DyCo3B4O12 (R32)

The starting structure is that of DyAl3B4O12 (R32), with Al replaced by Co.

VASP relaxed the atoms and the lattice in PBE+U, with PBE PAW potentials (B, O, Co, Dy_3), a 520 eV cutoff, Gaussian smearing of 0.05 eV, U = 3.32 eV on Co d and 4×4×4 k-points along the computed cell's own vectors. r2SCAN was run once at that geometry, with no U, from the same starting spins. The spins are collinear and spin–orbit coupling is left out, so no moment has an orbital part. An atom's moment is the part within a sphere round it, so the atoms' moments needn't add up to the cell's.

Computing times, on virtual CPUs of a shared server
Method | k-points | Work | Runs | Total CPU time
PBE+U (VASP) | 4×4×4 | 1 cell of 20 atoms, relaxed | 16 | 3.3 h
r2SCAN (VASP) | 4×4×4 | 1 cell of 20 atoms, fixed geometry | 1 | 12 min
A total includes any relaxation, mostly from another method's geometry, and further runs for band edges, spin states, other properties or references, whose cells and meshes can differ.

The 4f electrons of Dy are frozen in the core, as in Dy³⁺, so no computed moment includes theirs. By Hund's rules the free ion has 10 μB, from spin and orbit together, and a crystal's field can lower that. The PBE+U formation energy is against the pure elements, each relaxed by the same method but with no U on Co. It includes the fitted corrections of Wang et al. (2021) that the Materials Project uses: −0.687 eV for each O and −1.638 eV for each Co. In a test on known compounds, such values lay typically 0.05 eV per atom from measured enthalpies, and over 0.18 in one case of ten. It doesn't show whether the crystal is stable against other compounds.

The crystal is trigonal, R32 (No. 155, hexagonal axes), with a = 9.345 Å, c = 7.318 Å. These and the sites are of the conventional cell, and the computed one has 20 atoms.

Element | Site | Position | Spin moment in PBE+U, without the 4f electrons of Dy (μB) | Spin moment in r2SCAN, without the 4f electrons of Dy (μB)
B | 9d | 0, 0.4388, 0 | 0.00 | 0.00
B | 3a | 0, 0, 0 | 0.00 | 0.00
O | 18f | 0.2161, 0.0344, 0.3147 | 0.00 | 0.00
O | 9d | 0, 0.8515, 0 | 0.00 | 0.00
O | 9d | 0, 0.5883, 0 | 0.00 | 0.00
Co | 9e | 0, 0.5589, 1/2 | 0.00 | 0.00
Dy | 3b | 0, 0, 1/2 | 0.00 | 0.00

Property | Method and value
Net spin moment of the 20-atom cell, without the 4f electrons of Dy | PBE+U gives 0.00 μB, r2SCAN gives 0.01 μB
Formation energy | PBE+U gives −2.368 eV/atom
Volume | PBE+U gives 9.22 Å³ per atom

In PBE+U the state given has no atom with a moment of 0.1 μB or more, and a gap at the computed k-points. Its spins started with sizes of 0.6 μB on Co. The crystal was first relaxed from a start with parallel spins, and one other pattern of signs was then tried at that geometry. That ended with much the same moments as the first. An order that wasn't tried may lie lower. The same was done from high starting moments on Co, which ended 6 meV per atom higher, with up to 3.1 μB on Co. The relaxation kept the symmetry of the atoms and their starting spins. Any distortions of under 0.02 Å were then averaged out.